Relaxed structures: Ti2TaMo3

The outermost plane of Ti on both faces of a (110) film of Ti2TaMo3 was replaced by Zr, Nb or W. The film has 24 atoms in its cell. They relaxed, at the in-plane lattice that an earlier step gave it.

A (110) film of Ti2TaMo3, about 9 Å thick, relaxed in PBEsol:
24
Lattice="9.5724 0 0 0 4.4476 0 0 0 19.6744" pbc="T T F"
Mo 6.405 2.224 6.52
Mo 1.445 0 6.611
Ta 4.943 0 6.575
Ti 7.961 0 6.604
Mo 0.092 2.224 6.629
Ti 3.077 2.224 6.605
Mo 0.045 0 8.732
Ti 3.138 0 8.693
Mo 6.407 0 8.717
Mo 1.532 2.224 8.732
Ta 4.86 2.224 8.703
Ti 7.958 2.224 8.723
Mo 1.532 0 10.942
Mo 0.045 2.224 10.942
Ta 4.86 0 10.972
Ti 7.958 0 10.951
Ti 3.138 2.224 10.982
Mo 6.407 2.224 10.957
Mo 0.092 0 13.045
Ti 3.077 0 13.07
Mo 1.445 2.224 13.064
Ta 4.943 2.224 13.099
Ti 7.961 2.224 13.071
Mo 6.405 0 13.154

A (110) film of Ti2TaMo3, about 9 Å thick, relaxed in r2SCAN:
24
Lattice="9.5724 0 0 0 4.4476 0 0 0 19.6744" pbc="T T F"
Mo 6.395 2.224 6.445
Ta 4.946 0 6.514
Ti 3.085 2.224 6.546
Mo 1.443 0 6.555
Ti 7.954 0 6.551
Mo 0.096 2.224 6.573
Mo 0.054 0 8.717
Ti 3.134 0 8.672
Mo 6.401 0 8.697
Mo 1.528 2.224 8.717
Ta 4.874 2.224 8.692
Ti 7.953 2.224 8.712
Mo 1.528 0 10.957
Ta 4.874 0 10.982
Ti 7.953 0 10.963
Mo 0.054 2.224 10.957
Ti 3.134 2.224 11.002
Mo 6.401 2.224 10.978
Mo 0.096 0 13.102
Ti 3.085 0 13.129
Mo 1.443 2.224 13.119
Ti 7.954 2.224 13.124
Mo 6.395 0 13.23
Ta 4.946 2.224 13.16

A (110) film of Ti2TaMo3, about 9 Å thick, with Zr for the outermost Ti, relaxed in PBEsol:
24
Lattice="9.5724 0 0 0 4.4476 0 0 0 19.6341" pbc="T T F"
Zr 7.98 0 6.319
Zr 3.128 2.224 6.272
Ta 4.934 0 6.531
Mo 6.324 2.224 6.463
Mo 1.448 0 6.577
Mo 0.123 2.224 6.587
Mo 0.044 0 8.726
Ti 3.126 0 8.682
Mo 6.408 0 8.691
Mo 1.535 2.224 8.715
Ta 4.856 2.224 8.701
Ti 7.955 2.224 8.698
Mo 1.535 0 10.919
Ta 4.856 0 10.933
Ti 7.955 0 10.936
Mo 0.044 2.224 10.909
Mo 6.408 2.224 10.943
Ti 3.126 2.224 10.952
Mo 0.123 0 13.047
Mo 1.448 2.224 13.057
Ta 4.934 2.224 13.103
Mo 6.324 0 13.171
Zr 7.98 2.224 13.315
Zr 3.128 0 13.362

A (110) film of Ti2TaMo3, about 9 Å thick, with Zr for the outermost Ti, relaxed in r2SCAN:
24
Lattice="9.5724 0 0 0 4.4476 0 0 0 19.6341" pbc="T T F"
Zr 3.131 2.224 6.194
Zr 7.98 0 6.257
Mo 6.314 2.224 6.386
Mo 1.449 0 6.517
Ta 4.934 0 6.476
Mo 0.128 2.224 6.525
Mo 0.054 0 8.712
Ti 3.123 0 8.682
Mo 6.401 0 8.673
Mo 1.53 2.224 8.697
Ta 4.868 2.224 8.689
Ti 7.951 2.224 8.692
Mo 1.53 0 10.937
Ta 4.868 0 10.945
Ti 7.951 0 10.942
Mo 0.054 2.224 10.922
Ti 3.123 2.224 10.952
Mo 6.401 2.224 10.961
Mo 0.128 0 13.109
Mo 1.449 2.224 13.118
Mo 6.314 0 13.248
Ta 4.934 2.224 13.158
Zr 3.131 0 13.44
Zr 7.98 2.224 13.377

A (110) film of Ti2TaMo3, about 9 Å thick, with Nb for the outermost Ti, relaxed in PBEsol:
24
Lattice="9.5724 0 0 0 4.4476 0 0 0 19.6341" pbc="T T F"
Ta 4.871 0 6.504
Nb 7.98 0 6.535
Nb 3.112 2.224 6.525
Mo 6.408 2.224 6.48
Mo 1.51 0 6.557
Mo 0.048 2.224 6.582
Mo 0.052 0 8.703
Ti 3.135 0 8.687
Mo 6.398 0 8.681
Mo 1.528 2.224 8.701
Ta 4.857 2.224 8.687
Ti 7.963 2.224 8.701
Mo 1.528 0 10.933
Ta 4.857 0 10.947
Ti 7.963 0 10.933
Mo 0.052 2.224 10.931
Ti 3.135 2.224 10.947
Mo 6.398 2.224 10.953
Mo 0.048 0 13.053
Nb 3.112 0 13.109
Mo 1.51 2.224 13.077
Ta 4.871 2.224 13.13
Nb 7.98 2.224 13.099
Mo 6.408 0 13.154

A (110) film of Ti2TaMo3, about 9 Å thick, with Nb for the outermost Ti, relaxed in r2SCAN:
24
Lattice="9.5724 0 0 0 4.4476 0 0 0 19.6341" pbc="T T F"
Mo 6.405 2.224 6.419
Mo 1.514 0 6.503
Ta 4.869 0 6.459
Nb 7.979 0 6.487
Mo 0.049 2.224 6.53
Nb 3.112 2.224 6.473
Mo 0.058 0 8.688
Ti 3.134 0 8.682
Mo 6.395 0 8.664
Mo 1.523 2.224 8.685
Ta 4.865 2.224 8.674
Ti 7.959 2.224 8.691
Mo 1.523 0 10.949
Ti 7.959 0 10.943
Mo 0.058 2.224 10.946
Ta 4.865 0 10.96
Ti 3.134 2.224 10.953
Mo 6.395 2.224 10.97
Mo 0.049 0 13.104
Mo 1.514 2.224 13.131
Nb 7.979 2.224 13.147
Nb 3.112 0 13.161
Mo 6.405 0 13.215
Ta 4.869 2.224 13.175

A (110) film of Ti2TaMo3, about 9 Å thick, with W for the outermost Ti, relaxed in PBEsol:
24
Lattice="9.5724 0 0 0 4.4476 0 0 0 19.6341" pbc="T T F"
Mo 1.561 0 6.547
Ta 4.827 0 6.475
Mo 6.455 2.224 6.489
W 7.985 0 6.635
Mo 0.013 2.224 6.565
W 3.117 2.224 6.623
Mo 0.039 0 8.692
Ti 3.126 0 8.691
Mo 6.398 0 8.672
Mo 1.532 2.224 8.692
Ta 4.839 2.224 8.677
Ti 7.969 2.224 8.7
Mo 1.532 0 10.942
Ti 7.969 0 10.934
Mo 0.039 2.224 10.942
Ti 3.126 2.224 10.943
Ta 4.839 0 10.957
Mo 6.398 2.224 10.962
W 3.117 0 13.011
W 7.985 2.224 13
Mo 0.013 0 13.069
Mo 6.455 0 13.145
Mo 1.561 2.224 13.087
Ta 4.827 2.224 13.159

A (110) film of Ti2TaMo3, about 9 Å thick, with W for the outermost Ti, relaxed in r2SCAN:
24
Lattice="9.5724 0 0 0 4.4476 0 0 0 19.6341" pbc="T T F"
Ta 4.826 0 6.427
Mo 6.453 2.224 6.428
Mo 1.568 0 6.483
Mo 0.013 2.224 6.51
W 7.986 0 6.596
W 3.118 2.224 6.586
Mo 0.045 0 8.676
Ti 3.125 0 8.685
Mo 6.395 0 8.656
Mo 1.525 2.224 8.675
Ta 4.845 2.224 8.664
Ti 7.962 2.224 8.688
Ti 7.962 0 10.946
Ti 3.125 2.224 10.949
Mo 1.525 0 10.959
Ta 4.845 0 10.97
Mo 0.045 2.224 10.958
Mo 6.395 2.224 10.978
W 3.118 0 13.048
W 7.986 2.224 13.038
Mo 0.013 0 13.124
Mo 6.453 0 13.206
Mo 1.568 2.224 13.151
Ta 4.826 2.224 13.207
